Crystal record: BaLa2Se4 (Fd-3m)

This crystal was built from SrLu2O4 (Fd-3m) by replacing O by Se, then replacing Lu by La, then replacing Sr by Ba.

Method
Structure relaxed by r2SCAN in our DFT code. Also run on that structure: the hybrid HSE06 (VASP). Relaxed separately: PBEsol (our DFT code).

Computing times, on virtual CPUs of a shared Intel Xeon server
Method | k-points | One run
r2SCAN (our DFT code) | 4×4×4 | 2.4 min on 2 CPUs
PBEsol (our DFT code) | 4×4×4 | 2.3 min on 1 CPU
r2SCAN+D3(BJ) (our DFT code) | 4×4×4 | 2.3 min on 1 CPU
mTASK (VASP) | 4×4×4 | not given
MN15 (VASP) | 2×2×2 | not given
HSE06 (VASP) | 2×2×2 | not given
One run is the wall time to compute the 14-atom cell from scratch, at fixed geometry with those k-points, plus any analysis of its bands, orbitals and charges, which differs between methods.

Structure
The crystal is cubic (Fd-3m). Its primitive cell in extended XYZ format, in Å:
14
Lattice="0 6.4259 6.4259 6.4259 0 6.4259 6.4259 6.4259 0" pbc="T T T"
Se 11.442 11.442 11.442
Se 4.622 4.622 4.622
Se 4.622 8.229 8.229
Se 11.442 7.835 7.835
Se 7.835 7.835 11.442
Se 8.229 8.229 4.622
Se 8.229 4.622 8.229
Se 7.835 11.442 7.835
Ba 9.639 9.639 9.639
Ba 6.426 6.426 6.426
La 1.606 1.606 1.606
La 1.606 4.819 4.819
La 4.819 4.819 1.606
La 4.819 1.606 4.819

Stability
At 0 K, r2SCAN finds no imaginary vibration at the zone centre.

Properties
Property | Method and value
Band gap (eV) | r2SCAN gives 2.59, HSE06 gives 3.02, PBEsol gives 2.10
Formation energy (eV/atom) | r2SCAN gives −2.280, PBEsol gives −1.932
Volume per atom (Å³) | r2SCAN gives 37.90, PBEsol gives 36.46
Mean static permittivity | r2SCAN gives 12.5, PBEsol gives 13.3

In r2SCAN the gap is indirect; the valence edge is mainly Se p; the conduction edge is mainly La d. MN15 typically makes a semiconductor's gap 1.1 eV too wide. The hybrid MN15 in the program VASP disagrees on the band gap, giving 4.16 eV. mTASK in the program VASP disagrees on the band gap, giving 3.97 eV.